Relaxed structures: Ti2Ru

One point defect at a time was put into Ti2Ru: Ru vacancy; Ti-on-Ru antisite. The perfect cell has 36 atoms. Its lattice was held, and the atoms relaxed.

Ti2Ru (Cmcm), relaxed in r2SCAN:
{"group": "Cmcm", "cell": {"a": 3.093, "b": 13.303, "c": 4.431}, "sites": [["Ru", "4c", 0, 0.4191, 0.25], ["Ti", "4c", 0, 0.08, 0.25], ["Ti", "4c", 0, 0.2363, 0.75]]}

Ti2Ru (Cmcm), relaxed in PBEsol:
{"group": "Cmcm", "cell": {"a": 3.062, "b": 13.184, "c": 4.398}, "sites": [["Ru", "4c", 0, 0.4187, 0.25], ["Ti", "4c", 0, 0.0798, 0.25], ["Ti", "4c", 0, 0.2383, 0.75]]}

Ti2Ru (Cmcm), relaxed in r2SCAN+D3(BJ)-ATM:
{"group": "Cmcm", "cell": {"a": 3.084, "b": 13.262, "c": 4.418}, "sites": [["Ru", "4c", 0, 0.4191, 0.25], ["Ti", "4c", 0, 0.0801, 0.25], ["Ti", "4c", 0, 0.2365, 0.75]]}

A neutral Ru vacancy in Ti2Ru (Cmcm), 36-atom cell, relaxed in r2SCAN:
{"group": "Imm2", "cell": {"a": 8.862, "b": 9.278, "c": 13.303}, "sites": [["Ru", "2b", 0, 0.5, 0.0441], ["Ru", "4c", 0.2481, 0.5, 0.2071], ["Ru", "4d", 0, 0.1669, 0.0441], ["Ru", "4d", 0, 0.3332, 0.5445], ["Ru", "8e", 0.2499, 0.3326, 0.7048], ["Ti", "2a", 0, 0, 0.207], ["Ti", "2a", 0, 0, 0.8875], ["Ti", "2b", 0, 0.5, 0.3914], ["Ti", "2b", 0, 0.5, 0.7034], ["Ti", "4c", 0.2443, 0.5, 0.8571], ["Ti", "4c", 0.2484, 0, 0.0445], ["Ti", "4d", 0, 0.1574, 0.3962], ["Ti", "4d", 0, 0.1624, 0.7016], ["Ti", "4d", 0, 0.329, 0.8889], ["Ti", "4d", 0, 0.3318, 0.2051], ["Ti", "8e", 0.2475, 0.1627, 0.5452], ["Ti", "8e", 0.249, 0.331, 0.3612]]}

A neutral Ru vacancy in Ti2Ru (Cmcm), 36-atom cell, relaxed in PBEsol:
{"group": "Imm2", "cell": {"a": 8.795, "b": 9.185, "c": 13.184}, "sites": [["Ru", "2b", 0, 0.5, 0.0436], ["Ru", "4c", 0.2478, 0.5, 0.2077], ["Ru", "4d", 0, 0.1671, 0.0438], ["Ru", "4d", 0, 0.3332, 0.5441], ["Ru", "8e", 0.2498, 0.3324, 0.7051], ["Ti", "2a", 0, 0, 0.2066], ["Ti", "2a", 0, 0, 0.8857], ["Ti", "2b", 0, 0.5, 0.3887], ["Ti", "2b", 0, 0.5, 0.7032], ["Ti", "4c", 0.2441, 0.5, 0.8589], ["Ti", "4c", 0.2487, 0, 0.0447], ["Ti", "4d", 0, 0.1569, 0.3945], ["Ti", "4d", 0, 0.1623, 0.7012], ["Ti", "4d", 0, 0.3286, 0.8865], ["Ti", "4d", 0, 0.332, 0.2051], ["Ti", "8e", 0.2476, 0.1628, 0.5453], ["Ti", "8e", 0.2489, 0.331, 0.3634]]}

A neutral Ru vacancy in Ti2Ru (Cmcm), 36-atom cell, relaxed in r2SCAN+D3(BJ)-ATM:
{"group": "Imm2", "cell": {"a": 8.837, "b": 9.252, "c": 13.262}, "sites": [["Ru", "2b", 0, 0.5, 0.044], ["Ru", "4c", 0.2481, 0.5, 0.2071], ["Ru", "4d", 0, 0.1669, 0.0441], ["Ru", "4d", 0, 0.3331, 0.5445], ["Ru", "8e", 0.2499, 0.3326, 0.7048], ["Ti", "2a", 0, 0, 0.2071], ["Ti", "2a", 0, 0, 0.8872], ["Ti", "2b", 0, 0.5, 0.3911], ["Ti", "2b", 0, 0.5, 0.7035], ["Ti", "4c", 0.2443, 0.5, 0.8574], ["Ti", "4c", 0.2484, 0, 0.0444], ["Ti", "4d", 0, 0.1572, 0.396], ["Ti", "4d", 0, 0.1623, 0.7016], ["Ti", "4d", 0, 0.3289, 0.8887], ["Ti", "4d", 0, 0.3318, 0.2052], ["Ti", "8e", 0.2472, 0.1626, 0.5451], ["Ti", "8e", 0.2489, 0.331, 0.3614]]}

A neutral Ti-on-Ru antisite in Ti2Ru (Cmcm), 36-atom cell, relaxed in r2SCAN:
{"group": "Imm2", "cell": {"a": 8.862, "b": 9.278, "c": 13.303}, "sites": [["Ru", "2b", 0, 0.5, 0.0441], ["Ru", "4c", 0.2475, 0, 0.705], ["Ru", "4d", 0, 0.1653, 0.0447], ["Ru", "4d", 0, 0.3343, 0.5456], ["Ru", "8e", 0.2498, 0.1655, 0.2071], ["Ti", "2a", 0, 0, 0.205], ["Ti", "2a", 0, 0, 0.5266], ["Ti", "2a", 0, 0, 0.8887], ["Ti", "2b", 0, 0.5, 0.3868], ["Ti", "2b", 0, 0.5, 0.7071], ["Ti", "4c", 0.2453, 0, 0.3675], ["Ti", "4c", 0.2497, 0.5, 0.5459], ["Ti", "4d", 0, 0.1682, 0.706], ["Ti", "4d", 0, 0.1888, 0.387], ["Ti", "4d", 0, 0.3332, 0.8885], ["Ti", "4d", 0, 0.3344, 0.2049], ["Ti", "8e", 0.2466, 0.3316, 0.0452], ["Ti", "8e", 0.2475, 0.1662, 0.8606]]}

A neutral Ti-on-Ru antisite in Ti2Ru (Cmcm), 36-atom cell, relaxed in PBEsol:
{"group": "Imm2", "cell": {"a": 8.795, "b": 9.185, "c": 13.184}, "sites": [["Ru", "2b", 0, 0.5, 0.0437], ["Ru", "4c", 0.2478, 0, 0.7057], ["Ru", "4d", 0, 0.1657, 0.0444], ["Ru", "4d", 0, 0.3341, 0.5451], ["Ru", "8e", 0.25, 0.1658, 0.2074], ["Ti", "2a", 0, 0, 0.2049], ["Ti", "2a", 0, 0, 0.5272], ["Ti", "2a", 0, 0, 0.8866], ["Ti", "2b", 0, 0.5, 0.3855], ["Ti", "2b", 0, 0.5, 0.7066], ["Ti", "4c", 0.2461, 0, 0.3678], ["Ti", "4c", 0.2499, 0.5, 0.5462], ["Ti", "4d", 0, 0.1679, 0.7054], ["Ti", "4d", 0, 0.1875, 0.3851], ["Ti", "4d", 0, 0.3339, 0.8864], ["Ti", "4d", 0, 0.3345, 0.2048], ["Ti", "8e", 0.2468, 0.3314, 0.0455], ["Ti", "8e", 0.2477, 0.1658, 0.863]]}

A neutral Ti-on-Ru antisite in Ti2Ru (Cmcm), 36-atom cell, relaxed in r2SCAN+D3(BJ)-ATM:
{"group": "Imm2", "cell": {"a": 8.837, "b": 9.252, "c": 13.262}, "sites": [["Ru", "2b", 0, 0.5, 0.0441], ["Ru", "4c", 0.2475, 0, 0.7051], ["Ru", "4d", 0, 0.1653, 0.0447], ["Ru", "4d", 0, 0.3343, 0.5456], ["Ru", "8e", 0.2498, 0.1655, 0.2071], ["Ti", "2a", 0, 0, 0.2051], ["Ti", "2a", 0, 0, 0.5262], ["Ti", "2a", 0, 0, 0.8884], ["Ti", "2b", 0, 0.5, 0.3864], ["Ti", "2b", 0, 0.5, 0.7072], ["Ti", "4c", 0.2454, 0, 0.3677], ["Ti", "4c", 0.2497, 0.5, 0.5458], ["Ti", "4d", 0, 0.1681, 0.706], ["Ti", "4d", 0, 0.189, 0.3869], ["Ti", "4d", 0, 0.3329, 0.8882], ["Ti", "4d", 0, 0.3345, 0.2049], ["Ti", "8e", 0.2467, 0.3317, 0.0451], ["Ti", "8e", 0.2475, 0.1663, 0.8609]]}
